Relaxed structures: CdHg2Zn2Se5

Films of CdHg2Zn2Se5 with (11-20) faces were cut to different thicknesses. Each has the bulk's composition, and bare surfaces. Indices refer to the conventional cell of the ordered crystal (R3m). The in-plane lattice was held at the bulk's, and all atoms relaxed.

CdHg2Zn2Se5 (R3m), relaxed in PBEsol:
{"group": "R3m", "cell": {"a": 4.178, "c": 51.632}, "sites": [["Cd", "3a", 0, 0, 0.9997], ["Hg", "3a", 0, 0, 0.4028], ["Hg", "3a", 0, 0, 0.5954], ["Se", "3a", 0, 0, 0.1501], ["Se", "3a", 0, 0, 0.352], ["Se", "3a", 0, 0, 0.5445], ["Se", "3a", 0, 0, 0.756], ["Se", "3a", 0, 0, 0.949], ["Zn", "3a", 0, 0, 0.1974], ["Zn", "3a", 0, 0, 0.8031]]}

CdHg2Zn2Se5 (R3m), relaxed in r2SCAN+rVV10:
{"group": "R3m", "cell": {"a": 4.178, "c": 51.878}, "sites": [["Cd", "3a", 0, 0, 0.0004], ["Hg", "3a", 0, 0, 0.4049], ["Hg", "3a", 0, 0, 0.5972], ["Se", "3a", 0, 0, 0.0509], ["Se", "3a", 0, 0, 0.2437], ["Se", "3a", 0, 0, 0.4557], ["Se", "3a", 0, 0, 0.6478], ["Se", "3a", 0, 0, 0.8498], ["Zn", "3a", 0, 0, 0.1969], ["Zn", "3a", 0, 0, 0.8027]]}

The (11-20) surface of CdHg2Zn2Se5 (R3m), 4.2 Å film, relaxed in HSE06:
20
Lattice="17.519 -0.0065 0 -1.0151 7.2429 0 0 0 15.0889" pbc="T T F"
Se 16.291 1.168 6.198
Se 1.894 4.288 6.178
Se 12.068 5.432 6.218
Se 9.178 2.633 6.49
Se 5.183 7.156 6.458
Hg 13.957 0.484 7.142
Cd -0.391 3.454 7.142
Zn 9.945 4.821 7.185
Zn 6.976 2.049 7.281
Hg 2.785 6.509 7.262
Hg 3.292 2.888 7.827
Zn 6.468 5.671 7.808
Zn 10.453 1.199 7.904
Hg 13.45 4.106 7.947
Cd -0.899 7.075 7.947
Se 5.691 3.534 8.631
Se 8.671 6.255 8.599
Se 2.401 0.667 8.91
Se 12.576 1.811 8.871
Se 15.784 4.789 8.891

The (11-20) surface of CdHg2Zn2Se5 (R3m), 4.2 Å film, relaxed in PBEsol:
20
Lattice="17.3789 0 0 -1.0043 7.1662 0 0 0 15.0889" pbc="T T F"
Se 16.157 1.167 6.19
Se 1.874 4.241 6.166
Se 11.957 5.377 6.203
Se 9.109 2.606 6.484
Se 5.156 7.086 6.456
Hg 13.841 0.484 7.155
Cd -0.385 3.421 7.161
Zn 9.867 4.771 7.193
Zn 6.931 2.031 7.292
Hg 2.769 6.439 7.271
Hg 3.272 2.856 7.818
Zn 6.429 5.614 7.797
Zn 10.369 1.188 7.896
Hg 13.339 4.067 7.933
Cd -0.887 7.004 7.928
Se 5.658 3.503 8.633
Se 8.607 6.189 8.605
Se 2.376 0.658 8.923
Se 12.459 1.794 8.886
Se 15.655 4.75 8.898

The (11-20) surface of CdHg2Zn2Se5 (R3m), 4.2 Å film, relaxed in r2SCAN:
20
Lattice="17.5323 0.0064 0 -1.0106 7.2107 0 0 0 15.0889" pbc="T T F"
Se 16.3 1.166 6.187
Se 1.881 4.291 6.16
Se 12.058 5.409 6.199
Se 9.191 2.62 6.506
Se 5.205 7.136 6.474
Hg 13.966 0.491 7.156
Cd -0.385 3.429 7.153
Zn 9.961 4.797 7.184
Zn 6.999 2.046 7.291
Hg 2.797 6.501 7.284
Hg 3.302 2.896 7.805
Zn 6.493 5.651 7.798
Zn 10.467 1.191 7.905
Hg 13.46 4.096 7.932
Cd -0.89 7.035 7.936
Se 5.711 3.531 8.615
Se 8.686 6.225 8.583
Se 2.386 0.685 8.929
Se 12.564 1.804 8.889
Se 15.794 4.771 8.902

The (11-20) surface of CdHg2Zn2Se5 (R3m), 6.3 Å film, relaxed in HSE06:
30
Lattice="17.519 -0.0065 0 -1.0151 7.2429 0 0 0 17.1778" pbc="T T F"
Se 16.447 1.065 6.236
Se 2.087 4.019 6.217
Se 12.104 5.326 6.23
Se 9.24 2.576 6.497
Se 5.415 7.034 6.48
Hg 14.009 0.455 6.787
Cd -0.394 3.509 6.808
Hg 2.953 6.377 6.841
Zn 9.868 4.851 6.978
Zn 6.959 2.078 7.051
Cd 17.344 0.16 8.589
Se 2.489 0.486 8.589
Zn 10.139 1.569 8.589
Se 12.607 1.806 8.589
Hg 2.909 3.137 8.589
Se 5.686 3.482 8.589
Hg 12.979 4.461 8.589
Se 15.726 4.801 8.589
Zn 6.225 5.978 8.589
Se 8.711 6.275 8.589
Zn 6.959 2.078 10.127
Zn 9.868 4.851 10.2
Hg 2.953 6.377 10.336
Hg 14.009 0.455 10.391
Cd -0.394 3.509 10.37
Se 9.24 2.576 10.681
Se 5.415 7.034 10.698
Se 16.447 1.065 10.942
Se 12.104 5.326 10.948
Se 2.087 4.019 10.961

The (11-20) surface of CdHg2Zn2Se5 (R3m), 6.3 Å film, relaxed in PBEsol:
30
Lattice="17.3789 0 0 -1.0043 7.1662 0 0 0 17.1778" pbc="T T F"
Se 16.327 1.054 6.24
Se 2.071 3.974 6.213
Se 12 5.261 6.224
Se 9.173 2.544 6.508
Se 5.398 6.963 6.495
Hg 13.906 0.448 6.83
Cd -0.378 3.465 6.866
Hg 2.946 6.31 6.89
Zn 9.807 4.789 7.029
Zn 6.919 2.053 7.112
Cd 17.185 0.183 8.589
Se 2.449 0.497 8.589
Zn 10.037 1.555 8.589
Se 12.479 1.792 8.589
Hg 2.871 3.136 8.589
Se 5.63 3.466 8.589
Hg 12.84 4.437 8.589
Se 15.57 4.768 8.589
Zn 6.178 5.925 8.589
Se 8.638 6.22 8.589
Zn 6.919 2.053 10.066
Zn 9.807 4.789 10.149
Hg 13.906 0.448 10.348
Cd -0.378 3.465 10.312
Hg 2.946 6.31 10.288
Se 9.173 2.544 10.67
Se 5.398 6.963 10.683
Se 16.327 1.054 10.938
Se 2.071 3.974 10.964
Se 12 5.261 10.954

The (11-20) surface of CdHg2Zn2Se5 (R3m), 6.3 Å film, relaxed in r2SCAN:
30
Lattice="17.5323 0.0064 0 -1.0106 7.2107 0 0 0 17.1778" pbc="T T F"
Se 16.471 1.067 6.229
Se 2.088 4.005 6.197
Se 12.091 5.305 6.21
Se 9.247 2.57 6.51
Se 5.456 7.016 6.495
Hg 14.034 0.459 6.803
Cd -0.385 3.496 6.832
Hg 2.993 6.352 6.863
Zn 9.886 4.825 7.003
Zn 6.983 2.076 7.092
Cd 17.348 0.171 8.589
Se 2.477 0.485 8.589
Zn 10.141 1.562 8.589
Se 12.592 1.802 8.589
Hg 2.868 3.153 8.589
Se 5.689 3.479 8.589
Hg 12.932 4.474 8.589
Se 15.709 4.787 8.589
Zn 6.251 5.95 8.589
Se 8.726 6.252 8.589
Zn 6.983 2.076 10.086
Zn 9.886 4.825 10.175
Cd -0.385 3.496 10.346
Hg 2.993 6.352 10.315
Hg 14.034 0.459 10.375
Se 9.247 2.57 10.668
Se 5.456 7.016 10.683
Se 16.471 1.067 10.949
Se 2.088 4.005 10.98
Se 12.091 5.305 10.968

The (11-20) surface of CdHg2Zn2Se5 (R3m), 8.4 Å film, relaxed in HSE06:
40
Lattice="17.519 -0.0065 0 -1.0151 7.2429 0 0 0 19.2667" pbc="T T F"
Se 16.392 1.072 6.133
Se 2.092 4.1 6.082
Se 12.028 5.405 6.125
Se 9.259 2.576 6.519
Se 5.381 7.02 6.51
Hg 13.989 0.47 6.901
Cd -0.301 3.435 6.869
Hg 2.917 6.39 7.025
Zn 9.894 4.833 7.103
Zn 7.027 2.01 7.19
Hg 3.143 2.978 8.187
Hg 13.207 4.297 8.163
Cd 17.388 0.08 8.349
Zn 10.209 1.492 8.492
Zn 6.248 5.917 8.511
Se 15.818 4.739 8.621
Se 2.489 0.479 8.73
Se 12.649 1.778 8.713
Se 5.759 3.431 8.677
Se 8.719 6.239 8.686
Se 1.981 4.1 10.537
Se 16.325 1.118 10.646
Se 9.227 2.617 10.581
Se 12.141 5.399 10.553
Se 5.252 7.052 10.589
Zn 6.755 2.295 10.755
Zn 9.702 5.114 10.775
Cd 16.88 3.701 10.918
Hg 13.714 0.676 11.103
Hg 2.635 6.6 11.08
Zn 6.519 5.631 12.077
Zn 10.402 1.212 12.164
Hg 3.425 2.769 12.242
Hg 13.482 4.091 12.366
Cd -0.809 7.056 12.398
Se 8.751 6.197 12.748
Se 5.889 3.398 12.756
Se 12.536 1.784 13.141
Se 15.884 4.693 13.133
Se 2.6 0.479 13.184

The (11-20) surface of CdHg2Zn2Se5 (R3m), 8.4 Å film, relaxed in PBEsol:
40
Lattice="17.3789 0 0 -1.0043 7.1662 0 0 0 19.2667" pbc="T T F"
Se 16.272 1.063 6.146
Se 2.071 4.061 6.089
Se 11.913 5.349 6.127
Se 9.196 2.544 6.548
Se 5.36 6.948 6.545
Hg 13.893 0.457 6.946
Cd -0.281 3.387 6.939
Hg 2.91 6.315 7.084
Zn 9.828 4.776 7.154
Zn 6.991 1.984 7.254
Hg 3.114 2.968 8.202
Hg 13.077 4.27 8.177
Cd 17.241 0.092 8.358
Zn 10.119 1.478 8.516
Zn 6.201 5.863 8.539
Se 15.676 4.699 8.644
Se 12.535 1.758 8.738
Se 5.716 3.408 8.694
Se 8.649 6.179 8.703
Se 2.457 0.481 8.763
Se 1.955 4.064 10.503
Se 12.033 5.341 10.529
Se 16.178 1.116 10.623
Se 9.151 2.596 10.564
Se 5.214 6.992 10.573
Zn 6.703 2.28 10.728
Zn 9.616 5.061 10.75
Cd 16.739 3.675 10.909
Hg 13.579 0.686 11.089
Hg 2.611 6.551 11.065
Zn 6.489 5.567 12.013
Zn 10.33 1.193 12.113
Hg 3.412 2.732 12.183
Hg 13.391 4.04 12.321
Cd -0.783 6.97 12.327
Se 5.862 3.365 12.722
Se 8.693 6.127 12.719
Se 12.416 1.766 13.14
Se 15.77 4.646 13.12
Se 2.573 0.478 13.178

The (11-20) surface of CdHg2Zn2Se5 (R3m), 8.4 Å film, relaxed in r2SCAN:
40
Lattice="17.5323 0.0064 0 -1.0106 7.2107 0 0 0 19.2667" pbc="T T F"
Se 16.405 1.075 6.132
Se 2.09 4.114 6.057
Se 11.997 5.414 6.098
Se 9.276 2.568 6.544
Se 5.404 6.997 6.541
Hg 14.008 0.487 6.948
Cd -0.275 3.411 6.901
Zn 9.909 4.814 7.126
Hg 2.935 6.379 7.091
Zn 7.061 1.998 7.227
Hg 3.165 2.952 8.123
Hg 13.207 4.26 8.085
Cd 17.392 0.089 8.35
Zn 10.219 1.49 8.51
Zn 6.266 5.894 8.528
Se 15.812 4.72 8.623
Se 5.777 3.422 8.677
Se 8.727 6.216 8.688
Se 2.471 0.491 8.781
Se 12.641 1.775 8.759
Se 1.966 4.097 10.486
Se 12.135 5.38 10.508
Se 16.317 1.115 10.644
Se 9.232 2.611 10.578
Se 5.272 7.027 10.589
Zn 6.771 2.289 10.738
Zn 9.713 5.095 10.757
Cd 16.887 3.694 10.917
Hg 2.66 6.558 11.144
Hg 13.713 0.655 11.182
Zn 6.556 5.604 12.039
Zn 10.414 1.209 12.141
Hg 3.44 2.774 12.176
Hg 13.503 4.092 12.318
Cd -0.78 7.017 12.365
Se 5.91 3.391 12.726
Se 8.771 6.173 12.722
Se 15.9 4.681 13.135
Se 2.595 0.508 13.21
Se 12.503 1.809 13.169

The (11-20) surface of CdHg2Zn2Se5 (R3m), 8.4 Å film, relaxed in r2SCAN+rVV10:
40
Lattice="17.4596 0.0115 0 -1.0043 7.1658 0 0 0 19.2667" pbc="T T F"
Se 16.338 1.061 6.136
Se 2.085 4.095 6.058
Se 11.948 5.405 6.092
Se 9.247 2.548 6.546
Se 5.377 6.945 6.544
Cd -0.26 3.378 6.924
Hg 13.954 0.503 6.994
Zn 9.876 4.789 7.133
Hg 2.916 6.344 7.133
Zn 7.038 1.981 7.236
Hg 3.159 2.939 8.117
Hg 13.152 4.244 8.063
Cd 17.317 0.084 8.351
Zn 10.176 1.482 8.516
Zn 6.238 5.856 8.53
Se 15.742 4.683 8.633
Se 5.754 3.398 8.685
Se 8.69 6.18 8.694
Se 2.451 0.498 8.811
Se 12.588 1.78 8.791
Se 1.949 4.081 10.456
Se 12.086 5.363 10.476
Se 16.244 1.1 10.634
Se 9.192 2.597 10.572
Se 5.252 6.981 10.582
Zn 6.74 2.273 10.737
Zn 9.674 5.065 10.751
Cd 16.814 3.667 10.915
Hg 13.654 0.661 11.203
Hg 2.657 6.522 11.15
Zn 6.536 5.563 12.03
Zn 10.378 1.206 12.134
Hg 3.418 2.762 12.134
Hg 13.452 4.086 12.273
Cd -0.762 6.961 12.343
Se 5.879 3.362 12.722
Se 8.745 6.131 12.721
Se 15.836 4.644 13.13
Se 2.587 0.512 13.209
Se 12.45 1.822 13.174
